Relaxed structures: Ga3AlP4

One point defect at a time was put into Ga3AlP4: Ga-on-P antisite (site 3 of 8); Ga vacancy (site 6 of 6). The perfect cell has 48 atoms. Its lattice was held, and the atoms relaxed.

Ga3AlP4 (P3m1), relaxed in r2SCAN+D3(BJ):
{"group": "P3m1", "cell": {"a": 3.832, "c": 25.25}, "sites": [["Al", "1b", "1/3", "2/3", 0.2497], ["Al", "1c", "2/3", "1/3", 0.6249], ["Ga", "1b", "1/3", "2/3", 0.5], ["Ga", "1b", "1/3", "2/3", 0.7504], ["Ga", "1b", "1/3", "2/3", 0.9999], ["Ga", "1c", "2/3", "1/3", 0.1248], ["Ga", "1c", "2/3", "1/3", 0.3752], ["Ga", "1c", "2/3", "1/3", 0.8751], ["P", "1b", "1/3", "2/3", 0.0933], ["P", "1b", "1/3", "2/3", 0.3435], ["P", "1b", "1/3", "2/3", 0.5935], ["P", "1b", "1/3", "2/3", 0.8438], ["P", "1c", "2/3", "1/3", 0.2183], ["P", "1c", "2/3", "1/3", 0.4686], ["P", "1c", "2/3", "1/3", 0.7187], ["P", "1c", "2/3", "1/3", 0.9685]]}

A neutral Ga-on-P antisite (site 3 of 8) in Ga3AlP4 (P3m1), 48-atom cell, spin-polarized, relaxed in r2SCAN:
{"group": "P31m", "cell": {"a": 6.666, "c": 25.371}, "sites": [["Al", "1a", 0, 0, 0.6258], ["Al", "2b", "1/3", "2/3", 0.6275], ["Al", "3c", 0, 0.6643, 0.2478], ["Ga", "1a", 0, 0, 0.1244], ["Ga", "1a", 0, 0, 0.3707], ["Ga", "1a", 0, 0, 0.4643], ["Ga", "1a", 0, 0, 0.8757], ["Ga", "2b", "1/3", "2/3", 0.1234], ["Ga", "2b", "1/3", "2/3", 0.3739], ["Ga", "2b", "1/3", "2/3", 0.8756], ["Ga", "3c", 0, 0.6619, 0.5031], ["Ga", "3c", 0, 0.6669, 0.9996], ["Ga", "3c", 0, 0.6675, 0.7516], ["P", "1a", 0, 0, 0.2176], ["P", "1a", 0, 0, 0.7195], ["P", "1a", 0, 0, 0.9686], ["P", "2b", "1/3", "2/3", 0.2163], ["P", "2b", "1/3", "2/3", 0.4684], ["P", "2b", "1/3", "2/3", 0.7207], ["P", "2b", "1/3", "2/3", 0.9686], ["P", "3c", 0, 0.6632, 0.3411], ["P", "3c", 0, 0.6638, 0.5958], ["P", "3c", 0, 0.667, 0.8446], ["P", "3c", 0, 0.6672, 0.0926]]}

A neutral Ga-on-P antisite (site 3 of 8) in Ga3AlP4 (P3m1), 48-atom cell, spin-polarized, relaxed in PBEsol:
{"group": "P31m", "cell": {"a": 6.653, "c": 25.293}, "sites": [["Al", "1a", 0, 0, 0.3743], ["Al", "2b", "1/3", "2/3", 0.3724], ["Al", "3c", 0, 0.336, 0.7522], ["Ga", "1a", 0, 0, 0.1243], ["Ga", "1a", 0, 0, 0.536], ["Ga", "1a", 0, 0, 0.6297], ["Ga", "1a", 0, 0, 0.8755], ["Ga", "2b", "1/3", "2/3", 0.1244], ["Ga", "2b", "1/3", "2/3", 0.6259], ["Ga", "2b", "1/3", "2/3", 0.8768], ["Ga", "3c", 0, 0.3323, 0.2483], ["Ga", "3c", 0, 0.3331, 0.0004], ["Ga", "3c", 0, 0.3377, 0.497], ["P", "1a", 0, 0, 0.0314], ["P", "1a", 0, 0, 0.2804], ["P", "1a", 0, 0, 0.7823], ["P", "2b", "1/3", "2/3", 0.0314], ["P", "2b", "1/3", "2/3", 0.2791], ["P", "2b", "1/3", "2/3", 0.5315], ["P", "2b", "1/3", "2/3", 0.7839], ["P", "3c", 0, 0.3326, 0.9074], ["P", "3c", 0, 0.333, 0.1553], ["P", "3c", 0, 0.3363, 0.4043], ["P", "3c", 0, 0.3372, 0.6588]]}

A neutral Ga-on-P antisite (site 3 of 8) in Ga3AlP4 (P3m1), 48-atom cell, spin-polarized, relaxed in r2SCAN+D3(BJ):
{"group": "P31m", "cell": {"a": 6.637, "c": 25.25}, "sites": [["Al", "1a", 0, 0, 0.3743], ["Al", "2b", "1/3", "2/3", 0.3725], ["Al", "3c", 0, 0.3357, 0.7522], ["Ga", "1a", 0, 0, 0.1243], ["Ga", "1a", 0, 0, 0.5357], ["Ga", "1a", 0, 0, 0.6294], ["Ga", "1a", 0, 0, 0.8756], ["Ga", "2b", "1/3", "2/3", 0.1244], ["Ga", "2b", "1/3", "2/3", 0.626], ["Ga", "2b", "1/3", "2/3", 0.8766], ["Ga", "3c", 0, 0.3325, 0.2484], ["Ga", "3c", 0, 0.3331, 0.0004], ["Ga", "3c", 0, 0.3379, 0.4969], ["P", "1a", 0, 0, 0.0314], ["P", "1a", 0, 0, 0.2805], ["P", "1a", 0, 0, 0.7824], ["P", "2b", "1/3", "2/3", 0.0314], ["P", "2b", "1/3", "2/3", 0.2793], ["P", "2b", "1/3", "2/3", 0.5316], ["P", "2b", "1/3", "2/3", 0.7837], ["P", "3c", 0, 0.3328, 0.9074], ["P", "3c", 0, 0.333, 0.1554], ["P", "3c", 0, 0.3362, 0.4042], ["P", "3c", 0, 0.3369, 0.6589]]}

A neutral Ga vacancy (site 6 of 6) in Ga3AlP4 (P3m1), 48-atom cell, spin-polarized, relaxed in r2SCAN:
{"group": "P31m", "cell": {"a": 6.666, "c": 25.371}, "sites": [["Al", "1a", 0, 0, 0.2498], ["Al", "2b", "1/3", "2/3", 0.2497], ["Al", "3c", 0, 0.3309, 0.6274], ["Ga", "1a", 0, 0, 0.5007], ["Ga", "1a", 0, 0, 0.999], ["Ga", "2b", "1/3", "2/3", 0.5017], ["Ga", "2b", "1/3", "2/3", 0.7478], ["Ga", "2b", "1/3", "2/3", 0.9989], ["Ga", "3c", 0, 0.3332, 0.1244], ["Ga", "3c", 0, 0.3337, 0.3758], ["Ga", "3c", 0, 0.3364, 0.8731], ["P", "1a", 0, 0, 0.0926], ["P", "1a", 0, 0, 0.3437], ["P", "1a", 0, 0, 0.5933], ["P", "1a", 0, 0, 0.8452], ["P", "2b", "1/3", "2/3", 0.0926], ["P", "2b", "1/3", "2/3", 0.3435], ["P", "2b", "1/3", "2/3", 0.5951], ["P", "2b", "1/3", "2/3", 0.8419], ["P", "3c", 0, 0.3133, 0.7206], ["P", "3c", 0, 0.333, 0.9674], ["P", "3c", 0, 0.3333, 0.218], ["P", "3c", 0, 0.334, 0.4691]]}

A neutral Ga vacancy (site 6 of 6) in Ga3AlP4 (P3m1), 48-atom cell, spin-polarized, relaxed in PBEsol (doubtful):
{"group": "P31m", "cell": {"a": 6.653, "c": 25.293}, "sites": [["Al", "1a", 0, 0, 0.7502], ["Al", "2b", "1/3", "2/3", 0.7502], ["Al", "3c", 0, 0.6705, 0.3707], ["Ga", "1a", 0, 0, 0.0012], ["Ga", "1a", 0, 0, 0.4988], ["Ga", "2b", "1/3", "2/3", 0.0028], ["Ga", "2b", "1/3", "2/3", 0.2513], ["Ga", "2b", "1/3", "2/3", 0.4971], ["Ga", "3c", 0, 0.666, 0.8763], ["Ga", "3c", 0, 0.6661, 0.6236], ["Ga", "3c", 0, 0.6761, 0.1287], ["P", "1a", 0, 0, 0.1666], ["P", "1a", 0, 0, 0.4059], ["P", "1a", 0, 0, 0.6557], ["P", "1a", 0, 0, 0.9076], ["P", "2b", "1/3", "2/3", 0.1573], ["P", "2b", "1/3", "2/3", 0.4031], ["P", "2b", "1/3", "2/3", 0.656], ["P", "2b", "1/3", "2/3", 0.9086], ["P", "3c", 0, 0.6656, 0.5299], ["P", "3c", 0, 0.6665, 0.7824], ["P", "3c", 0, 0.669, 0.034], ["P", "3c", 0, 0.6951, 0.2769]]}

A neutral Ga vacancy (site 6 of 6) in Ga3AlP4 (P3m1), 48-atom cell, spin-polarized, relaxed in r2SCAN+D3(BJ):
{"group": "P31m", "cell": {"a": 6.637, "c": 25.25}, "sites": [["Al", "1a", 0, 0, 0.7502], ["Al", "2b", "1/3", "2/3", 0.7503], ["Al", "3c", 0, 0.6698, 0.3721], ["Ga", "1a", 0, 0, 0.0011], ["Ga", "1a", 0, 0, 0.4993], ["Ga", "2b", "1/3", "2/3", 0.0015], ["Ga", "2b", "1/3", "2/3", 0.2522], ["Ga", "2b", "1/3", "2/3", 0.4979], ["Ga", "3c", 0, 0.665, 0.1273], ["Ga", "3c", 0, 0.6662, 0.6241], ["Ga", "3c", 0, 0.6666, 0.8758], ["P", "1a", 0, 0, 0.1567], ["P", "1a", 0, 0, 0.4067], ["P", "1a", 0, 0, 0.6562], ["P", "1a", 0, 0, 0.9075], ["P", "2b", "1/3", "2/3", 0.1581], ["P", "2b", "1/3", "2/3", 0.4044], ["P", "2b", "1/3", "2/3", 0.6565], ["P", "2b", "1/3", "2/3", 0.9077], ["P", "3c", 0, 0.6658, 0.5307], ["P", "3c", 0, 0.6667, 0.7821], ["P", "3c", 0, 0.6675, 0.033], ["P", "3c", 0, 0.6904, 0.2788]]}
